Zr4FeGa (P4/mcc)

The starting structure is a calculated one from the Alexandria database (agm003756995).

Structure relaxed by r2SCAN in our DFT code. Also run on that structure: the hybrid HSE06 (our DFT code). Relaxed separately: PBEsol (our DFT code) and the machine-learned potential MACE-MPA-0.

Computing times, on virtual CPUs of a shared AMD EPYC server
Method | k-points | One run
r2SCAN (our DFT code) | 5×5×5 | 49 s on 1 CPU
r2SCAN (VASP) | 5×5×5 | not given
PBEsol (our DFT code) | 5×5×5 | 27 s on 1 CPU
r2SCAN+rVV10 (our DFT code) | 5×5×5 | 43 s on 1 CPU
HSE06 (our DFT code) | 5×5×5 | 93 s on 6 CPUs
HISS (our DFT code) | 5×5×5 | 78 s on 6 CPUs
MACE-MPA-0 | n/a | under 1 s on 1 CPU
One run is the wall time to compute the 12-atom cell from scratch, at fixed geometry with those k-points, plus any analysis of its bands, orbitals and charges, which differs between methods.

The properties listed below are for a state with no moment on Fe. HSE06 tends to make a metal's bands too wide and its moments too large, so a GGA is often nearer to measurement. The density of states is a broadened average over interpolated bands, and can be 20% or more from the value at the Fermi level itself.

The crystal is tetragonal (P4/mcc). Its primitive cell in POSCAR format:
Zr4FeGa
1.0
6.4843 0 0
0 6.4843 0
0 0 5.6463
Fe Ga Zr
2 2 8
Direct
0 0 0.25
0 0 0.75
0.5 0.5 0.25
0.5 0.5 0.75
0.1553 0.3139 0
0.8447 0.6861 0
0.6861 0.1553 0
0.3139 0.8447 0
0.1553 0.6861 0.5
0.8447 0.3139 0.5
0.6861 0.8447 0.5
0.3139 0.1553 0.5

Property | r2SCAN | HSE06 | PBEsol | MACE-MPA-0
Formation energy (eV/atom) | −0.225 | n/a | −0.324 | −0.304
Volume per atom (Å³) | 19.78 | n/a | 18.94 | 19.70
Bulk modulus (GPa) | n/a | n/a | 113 | 95
Density of states within 0.4 eV of E_F (states/eV per atom) | 1.08 | 0.78 | 1.26 | n/a
Shear modulus (GPa) | n/a | n/a | 19 | 31
Debye temperature from elasticity (K) | n/a | n/a | 208 | 262
Highest phonon at Γ (cm⁻¹) | n/a | n/a | 240 | 241

It has no band gap in r2SCAN, and the states at the Fermi level are mainly Zr d. It has none in HSE06 or HISS either.

At 0 K, PBEsol finds no imaginary vibration at the zone centre.